Relaxed structures: MoZn3

Films of MoZn3 with (111) faces were cut to different thicknesses. Each has the bulk's composition, and bare surfaces. The in-plane lattice was held at the bulk's, and all atoms relaxed.

MoZn3 (Pm-3m), relaxed in r2SCAN:
{"group": "Pm-3m", "cell": {"a": 3.826}, "sites": [["Mo", "1a", 0, 0, 0], ["Zn", "3c", 0, 0.5, 0.5]]}

MoZn3 (Pm-3m), relaxed in PBEsol:
{"group": "Pm-3m", "cell": {"a": 3.805}, "sites": [["Mo", "1a", 0, 0, 0], ["Zn", "3c", 0, 0.5, 0.5]]}

The (111) surface of MoZn3 (Pm-3m), 4.4 Å film, relaxed in r2SCAN:
8
Lattice="5.4102 0 0 -2.7051 4.6854 0 0 0 15.1966" pbc="T T F"
Zn 0 1.458 6.248
Zn -1.442 3.956 6.248
Zn 1.442 3.956 6.248
Mo 2.705 1.562 6.995
Mo 0 3.124 8.202
Zn 1.263 0.729 8.948
Zn 4.147 0.729 8.948
Zn 2.705 3.227 8.948

The (111) surface of MoZn3 (Pm-3m), 4.4 Å film, relaxed in PBEsol:
8
Lattice="5.3807 0 0 -2.6903 4.6598 0 0 0 15.1966" pbc="T T F"
Zn 0 1.45 6.238
Zn -1.434 3.935 6.238
Zn 1.434 3.935 6.238
Mo 2.69 1.553 7.021
Mo 0 3.107 8.176
Zn 1.256 0.725 8.958
Zn 4.125 0.725 8.958
Zn 2.69 3.209 8.958

The (111) surface of MoZn3 (Pm-3m), 6.6 Å film, relaxed in r2SCAN:
12
Lattice="5.4102 0 0 -2.7051 4.6854 0 0 0 17.3933" pbc="T T F"
Zn 0 1.532 6.393
Zn -1.378 3.919 6.393
Zn 1.378 3.919 6.393
Mo 2.705 1.562 6.646
Zn 1.353 0.781 8.697
Zn 4.058 0.781 8.697
Mo 0 3.124 8.697
Zn 2.705 3.124 8.697
Mo 0 0 10.747
Zn 2.705 0.03 11
Zn 1.378 2.328 11
Zn 4.032 2.328 11

The (111) surface of MoZn3 (Pm-3m), 6.6 Å film, relaxed in PBEsol:
12
Lattice="5.3807 0 0 -2.6903 4.6598 0 0 0 17.3933" pbc="T T F"
Zn 0 1.526 6.406
Zn -1.368 3.897 6.406
Zn 1.368 3.897 6.406
Mo 2.69 1.553 6.652
Zn 1.345 0.777 8.697
Zn 4.035 0.777 8.697
Mo 0 3.107 8.697
Zn 2.69 3.107 8.697
Mo 0 0 10.741
Zn 2.69 0.027 10.987
Zn 1.368 2.317 10.987
Zn 4.012 2.317 10.987

The (111) surface of MoZn3 (Pm-3m), 8.8 Å film, relaxed in r2SCAN:
16
Lattice="5.4102 0 0 -2.7051 4.6854 0 0 0 19.5899" pbc="T T F"
Zn 0 1.526 6.36
Zn -1.384 3.923 6.36
Zn 1.384 3.923 6.36
Mo 2.705 1.562 6.684
Zn 1.329 0.767 8.713
Zn 4.081 0.767 8.713
Mo 0 3.124 8.657
Zn 2.705 3.151 8.713
Mo 0 0 10.933
Zn -1.329 2.356 10.877
Zn 1.329 2.356 10.877
Zn 0 4.658 10.877
Mo 2.705 1.562 12.906
Zn 0 1.598 13.23
Zn -1.321 3.886 13.23
Zn 1.321 3.886 13.23

The (111) surface of MoZn3 (Pm-3m), 8.8 Å film, relaxed in PBEsol:
16
Lattice="5.3807 0 0 -2.6903 4.6598 0 0 0 19.5899" pbc="T T F"
Zn 0 1.519 6.378
Zn -1.375 3.9 6.378
Zn 1.375 3.9 6.378
Mo 2.69 1.553 6.697
Zn 1.321 0.763 8.719
Zn 4.059 0.763 8.719
Mo 0 3.107 8.66
Zn 2.69 3.134 8.719
Mo 0 0 10.93
Zn -1.321 2.344 10.871
Zn 1.321 2.344 10.871
Zn 0 4.632 10.871
Mo 2.69 1.553 12.893
Zn 0 1.587 13.212
Zn -1.316 3.866 13.212
Zn 1.316 3.866 13.212

The (111) surface of MoZn3 (Pm-3m), 11.0 Å film, relaxed in r2SCAN:
20
Lattice="5.4102 0 0 -2.7051 4.6854 0 0 0 21.7866" pbc="T T F"
Zn 0 1.539 6.356
Zn -1.373 3.916 6.356
Zn 1.373 3.916 6.356
Mo 2.705 1.562 6.625
Zn 1.339 0.773 8.674
Zn 4.071 0.773 8.674
Mo 0 3.124 8.717
Zn 2.705 3.139 8.674
Mo 0 0 10.893
Zn 2.705 0 10.893
Zn -1.353 2.343 10.893
Zn 1.353 2.343 10.893
Zn 0 1.546 13.113
Mo 2.705 1.562 13.069
Zn -1.366 3.912 13.113
Zn 1.366 3.912 13.113
Mo 0 3.124 15.162
Zn 1.332 0.769 15.431
Zn 4.078 0.769 15.431
Zn 2.705 3.147 15.431

The (111) surface of MoZn3 (Pm-3m), 11.0 Å film, relaxed in PBEsol:
20
Lattice="5.3807 0 0 -2.6903 4.6598 0 0 0 21.7866" pbc="T T F"
Zn 0 1.531 6.38
Zn -1.365 3.894 6.38
Zn 1.365 3.894 6.38
Mo 2.69 1.553 6.648
Zn 1.331 0.768 8.687
Zn 4.05 0.768 8.687
Mo 0 3.107 8.722
Zn 2.69 3.123 8.687
Mo 0 0 10.893
Zn 2.69 0 10.893
Zn -1.345 2.33 10.893
Zn 1.345 2.33 10.893
Zn 0 1.537 13.099
Mo 2.69 1.553 13.065
Zn -1.359 3.891 13.099
Zn 1.359 3.891 13.099
Mo 0 3.107 15.138
Zn 1.326 0.765 15.407
Zn 4.055 0.765 15.407
Zn 2.69 3.129 15.407
